Relaxed structures: BN

In BN, every B atom was replaced by Al or Ga. Each began in the structure of BN, and the atoms and the lattice relaxed within its symmetry.

GaN (F-43m), relaxed in rVV10 (VASP):
{"group": "F-43m", "cell": {"a": 4.581}, "sites": [["Ga", "4c", 0.25, 0.25, 0.25], ["N", "4a", 0, 0, 0]]}
